Relaxed structures: Rb

Hydrostatic pressure was applied to Rb. The atoms and the lattice relaxed at each pressure.

Rb (Im-3m), relaxed in PBE (SIESTA):
{"group": "Im-3m", "cell": {"a": 5.295}, "sites": [["Rb", "2a", 0, 0, 0]]}

Rb (Im-3m), at 1.5 GPa, relaxed in PBEsol (our DFT code):
{"group": "Im-3m", "cell": {"a": 5.044}, "sites": [["Rb", "2a", 0, 0, 0]]}

Rb (Im-3m), at 1.5 GPa, relaxed in AM05 (VASP):
{"group": "Im-3m", "cell": {"a": 5.105}, "sites": [["Rb", "2a", 0, 0, 0]]}

Rb (Im-3m), at 1.5 GPa, relaxed in r2SCAN (our DFT code):
{"group": "Im-3m", "cell": {"a": 5.167}, "sites": [["Rb", "2a", 0, 0, 0]]}

Rb (Im-3m), at 1.5 GPa, relaxed in PBE (SIESTA):
{"group": "Im-3m", "cell": {"a": 4.996}, "sites": [["Rb", "2a", 0, 0, 0]]}

Rb (Im-3m), at 3 GPa, relaxed in PBEsol (our DFT code):
{"group": "Im-3m", "cell": {"a": 4.791}, "sites": [["Rb", "2a", 0, 0, 0]]}

Rb (Im-3m), at 3 GPa, relaxed in AM05 (VASP):
{"group": "Im-3m", "cell": {"a": 4.842}, "sites": [["Rb", "2a", 0, 0, 0]]}

Rb (Im-3m), at 3 GPa, relaxed in r2SCAN (our DFT code):
{"group": "Im-3m", "cell": {"a": 4.9}, "sites": [["Rb", "2a", 0, 0, 0]]}

Rb (Im-3m), at 3 GPa, relaxed in PBE (SIESTA):
{"group": "Im-3m", "cell": {"a": 4.805}, "sites": [["Rb", "2a", 0, 0, 0]]}

Rb (Im-3m), at 4.5 GPa, relaxed in PBEsol (our DFT code):
{"group": "Im-3m", "cell": {"a": 4.616}, "sites": [["Rb", "2a", 0, 0, 0]]}

Rb (Im-3m), at 4.5 GPa, relaxed in AM05 (VASP):
{"group": "Im-3m", "cell": {"a": 4.662}, "sites": [["Rb", "2a", 0, 0, 0]]}

Rb (Im-3m), at 4.5 GPa, relaxed in r2SCAN (our DFT code):
{"group": "Im-3m", "cell": {"a": 4.72}, "sites": [["Rb", "2a", 0, 0, 0]]}

Rb (Im-3m), at 4.5 GPa, relaxed in PBE (SIESTA):
{"group": "Im-3m", "cell": {"a": 4.658}, "sites": [["Rb", "2a", 0, 0, 0]]}

Rb (Im-3m), at 6 GPa, relaxed in PBEsol (our DFT code):
{"group": "Im-3m", "cell": {"a": 4.481}, "sites": [["Rb", "2a", 0, 0, 0]]}

Rb (Im-3m), at 6 GPa, relaxed in AM05 (VASP):
{"group": "Im-3m", "cell": {"a": 4.523}, "sites": [["Rb", "2a", 0, 0, 0]]}

Rb (Im-3m), at 6 GPa, relaxed in r2SCAN (our DFT code):
{"group": "Im-3m", "cell": {"a": 4.581}, "sites": [["Rb", "2a", 0, 0, 0]]}

Rb (Im-3m), at 6 GPa, relaxed in PBE (SIESTA):
{"group": "Im-3m", "cell": {"a": 4.529}, "sites": [["Rb", "2a", 0, 0, 0]]}
